Relaxed structures: Mg4Sn3GeAs8

A uniaxial stress strained Mg4Sn3GeAs8 along [001]. Positive strain is tensile. Indices refer to the conventional cell of the ordered crystal (P1). The atoms and the rest of the lattice relaxed, so that the only stress is the imposed one.

Mg4Sn3GeAs8 (P1), -1% uniaxial strain along [001], relaxed in HSE06 (VASP):
16
Lattice="-0.0067 -0.0058 -7.3071 8.4442 -0.0014 0.0007 -0.0101 -6.9339 0.0003" pbc="T T T"
As 3.121 -6.145 -6.726
As 7.406 -6.146 -6.658
Sn 3.084 -3.534 -6.741
Mg 7.436 -3.528 -6.653
Mg 3.152 -0.063 -4.28
As 3.046 -2.695 -4.248
As 7.476 -2.69 -4.164
Sn 7.423 -0.059 -4.199
As 1.074 -5.964 -3.088
Ge 1.052 -3.516 -3.099
As 5.262 -6.145 -3.016
Mg 5.25 -3.516 -2.995
As 1.025 -2.675 -0.802
Mg 1.048 -0.049 -0.7
Sn 5.291 -0.064 -0.559
As 5.282 -2.673 -0.52

Mg4Sn3GeAs8 (P1), -1% uniaxial strain along [001], relaxed in PBEsol (GPAW):
16
Lattice="-0.0059 -0.0063 -7.2999 8.449 0.0003 -0.0002 -0.0116 -6.9263 -0.0002" pbc="T T T"
As 3.117 -6.143 -6.729
As 7.417 -6.135 -6.658
Sn 3.083 -3.528 -6.733
Mg 7.448 -3.521 -6.632
Mg 3.162 -0.066 -4.287
As 3.05 -2.689 -4.239
Sn 7.428 -0.06 -4.198
As 7.467 -2.691 -4.149
As 1.083 -5.963 -3.099
Ge 1.05 -3.514 -3.095
As 5.26 -6.131 -3.021
Mg 5.243 -3.506 -2.982
As 1.018 -2.668 -0.797
Mg 1.046 -0.049 -0.713
Sn 5.297 -0.061 -0.562
As 5.292 -2.674 -0.508

Mg4Sn3GeAs8 (P1), -1% uniaxial strain along [001], relaxed in r2SCAN (VASP):
16
Lattice="-0.0061 -0.0054 -7.3077 8.4486 -0.001 0 -0.0105 -6.941 0.0006" pbc="T T T"
As 3.12 -6.155 -6.726
As 7.416 -6.146 -6.665
Sn 3.085 -3.537 -6.737
Mg 7.442 -3.533 -6.652
Mg 3.154 -0.063 -4.282
As 3.05 -2.691 -4.239
As 7.475 -2.698 -4.165
Sn 7.429 -0.06 -4.204
As 1.079 -5.971 -3.088
Ge 1.051 -3.521 -3.096
As 5.26 -6.145 -3.024
Mg 5.252 -3.52 -2.993
As 1.019 -2.672 -0.8
Mg 1.05 -0.049 -0.703
Sn 5.294 -0.065 -0.563
As 5.289 -2.68 -0.519

Mg4Sn3GeAs8 (P1), +1% uniaxial strain along [001], relaxed in HSE06 (VASP):
16
Lattice="-0.0066 -0.0051 -7.2505 8.6147 -0.0018 0.0005 -0.0101 -6.9058 0.001" pbc="T T T"
As 3.197 -6.127 -6.701
Sn 3.15 -3.515 -6.68
As 7.542 -6.126 -6.638
Mg 7.584 -3.505 -6.601
As 3.097 -2.688 -4.184
Mg 3.215 -0.054 -4.247
Sn 7.574 -0.055 -4.176
As 7.638 -2.685 -4.104
As 1.085 -5.947 -3.091
Ge 1.073 -3.499 -3.065
As 5.38 -6.126 -3.025
Mg 5.357 -3.495 -2.971
As 1.058 -2.67 -0.765
Mg 1.069 -0.04 -0.693
Sn 5.396 -0.06 -0.563
As 5.378 -2.669 -0.488

Mg4Sn3GeAs8 (P1), +1% uniaxial strain along [001], relaxed in PBEsol (GPAW):
16
Lattice="-0.0063 -0.0058 -7.2379 8.6197 -0.0003 0.0002 -0.0113 -6.8959 0.0003" pbc="T T T"
As 3.193 -6.124 -6.702
Sn 3.15 -3.51 -6.662
As 7.551 -6.112 -6.638
Mg 7.594 -3.495 -6.575
As 3.1 -2.681 -4.165
Mg 3.225 -0.055 -4.25
Sn 7.578 -0.057 -4.176
As 7.631 -2.686 -4.082
As 1.092 -5.945 -3.104
Ge 1.071 -3.497 -3.055
As 5.38 -6.11 -3.033
Mg 5.352 -3.482 -2.956
As 1.054 -2.662 -0.754
Mg 1.068 -0.037 -0.705
Sn 5.401 -0.059 -0.57
As 5.387 -2.67 -0.473

Mg4Sn3GeAs8 (P1), +1% uniaxial strain along [001], relaxed in r2SCAN (VASP):
16
Lattice="-0.0065 -0.0048 -7.25 8.6193 -0.0014 0.0004 -0.0105 -6.9137 0.0013" pbc="T T T"
As 3.195 -6.138 -6.7
Sn 3.151 -3.52 -6.675
As 7.552 -6.126 -6.645
Mg 7.589 -3.509 -6.599
As 3.1 -2.685 -4.173
Mg 3.217 -0.054 -4.248
Sn 7.579 -0.057 -4.18
As 7.639 -2.693 -4.103
As 1.09 -5.955 -3.091
Ge 1.072 -3.505 -3.06
As 5.378 -6.127 -3.033
Mg 5.36 -3.499 -2.969
As 1.053 -2.666 -0.761
Mg 1.071 -0.039 -0.695
Sn 5.399 -0.062 -0.568
As 5.385 -2.677 -0.486

Mg4Sn3GeAs8 (P1), +2% uniaxial strain along [001], relaxed in HSE06 (VASP):
16
Lattice="-0.0066 -0.0047 -7.2213 8.7 -0.0019 0.0004 -0.0101 -6.8913 0.0013" pbc="T T T"
As 3.235 -6.117 -6.689
As 7.611 -6.115 -6.627
Sn 3.183 -3.505 -6.649
Mg 7.657 -3.493 -6.574
As 3.122 -2.685 -4.151
Sn 7.649 -0.052 -4.163
Mg 3.247 -0.049 -4.23
As 7.719 -2.681 -4.073
As 1.09 -5.938 -3.093
As 5.438 -6.117 -3.03
Ge 1.083 -3.49 -3.048
Mg 5.411 -3.485 -2.958
As 1.074 -2.668 -0.746
Mg 1.081 -0.035 -0.69
Sn 5.449 -0.058 -0.565
As 5.426 -2.667 -0.471

Mg4Sn3GeAs8 (P1), +2% uniaxial strain along [001], relaxed in PBEsol (GPAW):
16
Lattice="-0.0064 -0.0056 -7.2056 8.705 -0.0007 0.0002 -0.0111 -6.8798 0.0004" pbc="T T T"
As 3.231 -6.113 -6.688
As 7.619 -6.1 -6.628
Sn 3.183 -3.5 -6.625
Mg 7.668 -3.482 -6.544
Mg 3.257 -0.051 -4.232
Sn 7.653 -0.055 -4.164
As 3.126 -2.678 -4.127
As 7.712 -2.683 -4.047
As 1.097 -5.935 -3.107
As 5.439 -6.099 -3.04
Ge 1.082 -3.487 -3.034
Mg 5.406 -3.471 -2.94
As 1.071 -2.658 -0.732
Mg 1.078 -0.032 -0.703
Sn 5.453 -0.058 -0.575
As 5.435 -2.668 -0.453

Mg4Sn3GeAs8 (P1), +2% uniaxial strain along [001], relaxed in r2SCAN (VASP):
16
Lattice="-0.0066 -0.0043 -7.2204 8.7046 -0.0016 0.0004 -0.0104 -6.8994 0.0017" pbc="T T T"
As 3.232 -6.128 -6.688
As 7.62 -6.116 -6.634
Sn 3.183 -3.511 -6.643
Mg 7.662 -3.497 -6.571
Sn 7.654 -0.054 -4.168
Mg 3.248 -0.049 -4.231
As 3.127 -2.682 -4.14
As 7.72 -2.69 -4.072
As 1.096 -5.945 -3.093
As 5.436 -6.118 -3.038
Ge 1.083 -3.496 -3.043
Mg 5.414 -3.488 -2.955
As 1.069 -2.664 -0.741
Mg 1.082 -0.034 -0.693
Sn 5.451 -0.06 -0.571
As 5.434 -2.674 -0.469

Mg4Sn3GeAs8 (P1), +2% uniaxial strain along [001], other dimensions held, relaxed in HSE06 (VASP):
16
Lattice="-0.0069 -0.0055 -7.2779 8.7 -0.0016 0.0007 -0.0104 -6.9203 0.0006" pbc="T T T"
As 3.235 -6.14 -6.736
As 7.61 -6.143 -6.667
Sn 3.182 -3.521 -6.705
Mg 7.657 -3.509 -6.626
Mg 3.245 -0.049 -4.264
As 3.123 -2.697 -4.196
Sn 7.648 -0.053 -4.192
As 7.72 -2.691 -4.113
As 1.088 -5.962 -3.11
Ge 1.084 -3.505 -3.076
As 5.437 -6.145 -3.04
Mg 5.412 -3.502 -2.98
As 1.075 -2.68 -0.763
Mg 1.08 -0.035 -0.695
Sn 5.449 -0.058 -0.566
As 5.425 -2.675 -0.483

Mg4Sn3GeAs8 (P1), +2% uniaxial strain along [001], other dimensions held, relaxed in PBEsol (GPAW):
16
Lattice="-0.0063 -0.006 -7.2693 8.705 0 0.0001 -0.0117 -6.9113 0.0001" pbc="T T T"
As 3.231 -6.139 -6.738
As 7.619 -6.13 -6.67
Sn 3.182 -3.516 -6.691
Mg 7.668 -3.499 -6.606
Mg 3.255 -0.05 -4.268
As 3.126 -2.691 -4.181
Sn 7.651 -0.054 -4.194
As 7.713 -2.693 -4.095
As 1.095 -5.961 -3.123
Ge 1.083 -3.503 -3.068
As 5.437 -6.13 -3.049
Mg 5.407 -3.489 -2.968
As 1.071 -2.672 -0.754
Mg 1.079 -0.032 -0.706
Sn 5.454 -0.058 -0.573
As 5.434 -2.677 -0.469

Mg4Sn3GeAs8 (P1), +2% uniaxial strain along [001], other dimensions held, relaxed in r2SCAN (VASP):
16
Lattice="-0.0066 -0.0052 -7.2792 8.7046 -0.0012 0.0004 -0.0107 -6.9276 0.0009" pbc="T T T"
As 3.232 -6.151 -6.736
As 7.62 -6.143 -6.676
Sn 3.183 -3.525 -6.701
Mg 7.662 -3.513 -6.626
Mg 3.247 -0.049 -4.267
As 3.127 -2.694 -4.187
Sn 7.653 -0.054 -4.198
As 7.72 -2.699 -4.114
As 1.094 -5.97 -3.111
Ge 1.083 -3.511 -3.072
As 5.435 -6.145 -3.049
Mg 5.414 -3.504 -2.978
As 1.069 -2.676 -0.76
Mg 1.082 -0.034 -0.698
Sn 5.452 -0.06 -0.571
As 5.433 -2.683 -0.482
